Relaxed structures: SrScPd2Al

One point defect at a time was put into SrScPd2Al: Pd vacancy; Sr interstitial; O interstitial. The perfect cell has 25 atoms. Its lattice was held, and the atoms relaxed.

SrScPd2Al (I-4m2), relaxed in PBEsol:
{"group": "I-4m2", "cell": {"a": 4.257, "c": 11.677}, "sites": [["Al", "2d", 0, 0.5, 0.75], ["Pd", "4e", 0, 0, 0.383], ["Sc", "2c", 0, 0.5, 0.25], ["Sr", "2a", 0, 0, 0]]}

A neutral Pd vacancy in SrScPd2Al (I-4m2), 25-atom cell, relaxed in r2SCAN:
24
Lattice="-6.4394 -2.1465 -5.9017 2.1465 -6.4394 5.9017 -2.1465 6.4394 5.9017" pbc="T T T"
Sc -4.221 -2.139 -2.966
Al -6.439 0 -2.93
Pd -6.378 -2.138 -1.389
Sr -4.277 -4.302 0.017
Sr -4.263 -0.026 -0.002
Sr -0.016 0.009 0.017
Pd -2.169 -6.428 1.383
Pd -6.418 -2.15 1.377
Pd -6.461 2.15 1.377
Pd -2.124 2.135 1.383
Pd -2.146 -2.146 1.502
Al -4.302 2.077 2.834
Sc -2.149 -4.311 2.995
Al -4.326 -2.161 2.97
Al 0.033 -2.132 2.97
Sc -6.439 0 2.955
Sc -2.144 0.018 2.995
Pd -4.354 -4.301 4.513
Pd 0.009 -4.312 4.511
Pd -4.302 0.019 4.511
Sr -2.146 -2.146 5.902
Sr -2.176 2.173 5.9
Al -2.138 0.069 8.736
Sc -0.071 -2.154 8.837

A neutral Pd vacancy in SrScPd2Al (I-4m2), 25-atom cell, relaxed in PBEsol:
24
Lattice="-6.3862 -2.1287 -5.8387 2.1287 -6.3862 5.8387 -2.1287 6.3862 5.8387" pbc="T T T"
Sc -4.182 -2.124 -2.92
Al -6.386 0 -2.899
Pd -6.33 -2.128 -1.367
Sr -4.245 -4.268 0.021
Sr -4.234 -0.019 -0.004
Sr -0.013 0.01 0.021
Pd -2.15 -6.378 1.365
Pd -6.371 -2.135 1.355
Pd -2.129 -2.129 1.436
Pd -6.402 2.135 1.355
Pd -2.108 2.121 1.365
Al -4.262 2.057 2.819
Al -4.29 -2.14 2.929
Al 0.032 -2.117 2.929
Sc -6.386 0 2.924
Sc -2.134 -4.263 2.956
Sc -2.124 0.006 2.956
Pd -4.313 -4.259 4.472
Pd 0.006 -4.266 4.474
Pd -4.264 0.009 4.474
Sr -2.129 -2.129 5.843
Sr -2.152 2.148 5.835
Al -2.124 0.071 8.658
Sc -0.075 -2.134 8.758

A neutral Sr interstitial in SrScPd2Al (I-4m2), 25-atom cell, relaxed in r2SCAN:
26
Lattice="-6.4394 -2.1465 -5.9017 2.1465 -6.4394 5.9017 -2.1465 6.4394 5.9017" pbc="T T T"
Al -6.489 -0.061 -2.984
Sc -4.153 -2.213 -2.854
Sr -1.642 -0.689 -0.405
Sr -4.756 -0.056 -0.049
Sr -4.531 -4.379 0.121
Pd -2.074 1.991 1.244
Pd -6.562 2.146 1.31
Pd -2.122 -6.242 1.416
Pd -2.349 -2.436 1.533
Al -4.301 2.007 2.401
Al -0.048 -2.179 2.844
Sc -2.172 -0.04 2.894
Al -4.389 -2.141 2.997
Sc -6.46 0.026 2.985
Sc -2.243 -4.363 3.111
Pd -0.007 -4.332 4.432
Pd -0.019 -0.087 4.445
Pd -4.239 0.317 4.411
Pd -4.483 -4.308 4.474
Pd -4.435 3.188 4.54
Sr -2.032 -2.13 5.786
Sr -2.078 2.102 5.918
Sr -5.518 -1.769 6.01
Pd -0.006 -0.05 7.302
Al -2.16 0.085 8.511
Sc -0.152 -2.291 8.848

A neutral Sr interstitial in SrScPd2Al (I-4m2), 25-atom cell, relaxed in PBEsol:
26
Lattice="-6.3862 -2.1287 -5.8387 2.1287 -6.3862 5.8387 -2.1287 6.3862 5.8387" pbc="T T T"
Al -6.427 -0.05 -2.944
Sc -4.08 -2.178 -2.806
Sr -1.659 -0.687 -0.469
Sr -4.712 -0.047 -0.028
Sr -4.525 -4.34 0.126
Pd -2.048 1.973 1.224
Pd -2.125 -6.146 1.344
Pd -6.487 2.132 1.303
Pd -2.321 -2.426 1.483
Al -4.249 1.976 2.392
Al -0.041 -2.165 2.811
Sc -2.134 -0.059 2.84
Al -4.353 -2.117 2.979
Sc -6.397 0.02 2.969
Sc -2.233 -4.318 3.086
Pd -4.454 -4.266 4.44
Pd -0.015 -4.279 4.392
Pd -0.006 -0.083 4.397
Pd -4.187 0.269 4.374
Pd -4.397 3.101 4.547
Sr -2.04 -2.102 5.731
Sr -2.024 2.093 5.845
Sr -5.522 -1.776 6
Pd 0.001 -0.043 7.202
Al -2.158 0.109 8.389
Sc -0.172 -2.263 8.75

A neutral O interstitial in SrScPd2Al (I-4m2), 25-atom cell, relaxed in r2SCAN:
26
Lattice="-6.4394 -2.1465 -5.9017 2.1465 -6.4394 5.9017 -2.1465 6.4394 5.9017" pbc="T T T"
Sc -4.035 -2.117 -3.017
Al -6.458 0.02 -2.977
Pd -6.367 -2.106 -1.489
Sr -4.365 -4.335 0.002
Sr -0.021 -0.05 0.019
Sr -4.265 -0.007 -0.019
Pd -2.308 -6.317 1.316
Pd -6.302 -2.023 1.261
Pd -6.389 2.133 1.381
Pd -2.174 2.097 1.393
Pd -2.161 -2.135 1.501
Al 0.065 -2.11 2.931
Sc -6.432 -0.001 2.947
Sc -2.173 -4.277 2.97
Al -4.364 -2.197 2.956
Sc -2.131 -0.019 2.98
Al -4.288 1.991 3.033
Pd 0.01 -4.404 4.463
Pd -4.352 -4.29 4.469
Pd -4.309 -0.095 4.532
Pd -4.328 3.949 4.793
Sr -2.109 -2.173 5.792
Sr -2.111 2.21 5.826
O -2.147 -1.549 8.155
Al -2.154 0.236 8.461
Sc -0.271 -2.119 8.796

A neutral O interstitial in SrScPd2Al (I-4m2), 25-atom cell, relaxed in PBEsol:
26
Lattice="-6.3862 -2.1287 -5.8387 2.1287 -6.3862 5.8387 -2.1287 6.3862 5.8387" pbc="T T T"
Sc -4.056 -2.098 -2.986
Al -6.412 0.02 -2.945
Pd -6.328 -2.092 -1.454
Sr -4.31 -4.28 -0.011
Sr -4.238 -0.002 -0.023
Sr -0.015 -0.04 0.008
Pd -2.275 -6.278 1.301
Pd -6.261 -2.021 1.252
Pd -6.356 2.112 1.352
Pd -2.145 2.087 1.353
Pd -2.137 -2.131 1.457
Sc -2.159 -4.25 2.94
Al -4.31 -2.166 2.921
Al 0.053 -2.107 2.906
Sc -6.375 0 2.913
Sc -2.116 -0.014 2.932
Al -4.252 1.997 2.966
Pd -4.317 -4.256 4.441
Pd 0.01 -4.348 4.431
Pd -4.268 -0.071 4.483
Pd -4.277 4 4.703
Sr -2.098 -2.149 5.733
Sr -2.115 2.17 5.781
O -2.129 -1.618 8.112
Al -2.134 0.191 8.438
Sc -0.209 -2.101 8.699
